Triclinic BaBTe3 from first principles

This crystal was built from BaBS3 (P1) by replacing S by Te.

Method
We optimised the atoms and lattice with plane-wave PBEsol in our DFT code. We then ran the hybrid HSE06 (our DFT code) on the result. For comparison we relaxed it with r2SCAN (our DFT code).

Computing times, on virtual CPUs of a shared AMD EPYC server
Method | k-points | One run
PBEsol (our DFT code) | 6×4×3 | 1.9 min on 1 CPU
r2SCAN (our DFT code) | 6×4×3 | 93 s on 1 CPU
mBEEF (VASP) | 6×4×3 | not given
HSE06 (our DFT code) | 4×3×2 | 1.9 min on 2 CPUs
r2SCAN0 (our DFT code) | 4×3×2 | 3.1 min on 2 CPUs
One run is the wall time to compute the 10-atom cell from scratch, at fixed geometry with those k-points, plus any analysis of its bands, orbitals and charges, which differs between methods.

Spin-orbit coupling is left out of the properties listed below, though the crystal holds Te.

Structure
data_BaBTe3
_symmetry_space_group_name_H-M 'P1'
_symmetry_Int_Tables_number 1
_cell_length_a 4.732
_cell_length_b 7.555
_cell_length_c 10.362
_cell_angle_alpha 70.26
_cell_angle_beta 79.16
_cell_angle_gamma 89.68
loop_
_atom_site_label
_atom_site_fract_x
_atom_site_fract_y
_atom_site_fract_z
B1 0.2798 0.32 0.2367
B2 0.543 0.5913 0.8678
Te1 0.3973 0.5962 0.0764
Te2 0.4149 0.0528 0.2316
Te3 0.5836 0.352 0.7975
Te4 0.6252 0.8841 0.7294
Te5 0.7862 0.6757 0.3385
Te6 0.9768 0.3137 0.4206
Ba1 0.9924 0.9909 0.987
Ba2 0.1842 0.6684 0.5759

Properties
Property | Method and value
Band gap (eV) | PBEsol gives 0.74, HSE06 gives 1.30, r2SCAN gives 1.14
Formation energy (eV/atom) | PBEsol gives −0.475, r2SCAN gives −0.665
Volume per atom (Å³) | PBEsol gives 34.17, r2SCAN gives 36.60
Bulk modulus (GPa) | PBEsol gives 21, r2SCAN gives 18

In PBEsol the gap is indirect; the valence edge is mainly Te p; the conduction edge is mainly B p and Te p. r2SCAN0 typically makes a semiconductor's gap 0.7 eV too wide. The hybrid r2SCAN0 in our DFT code disagrees on the band gap, giving 2.07 eV. The machine-learned potential SevenNet-0 has no result, as it relaxes the crystal to another structure.

Stability
At 0 K, PBEsol finds no imaginary vibration at the zone centre, though r2SCAN finds a vibration that is very soft or unstable.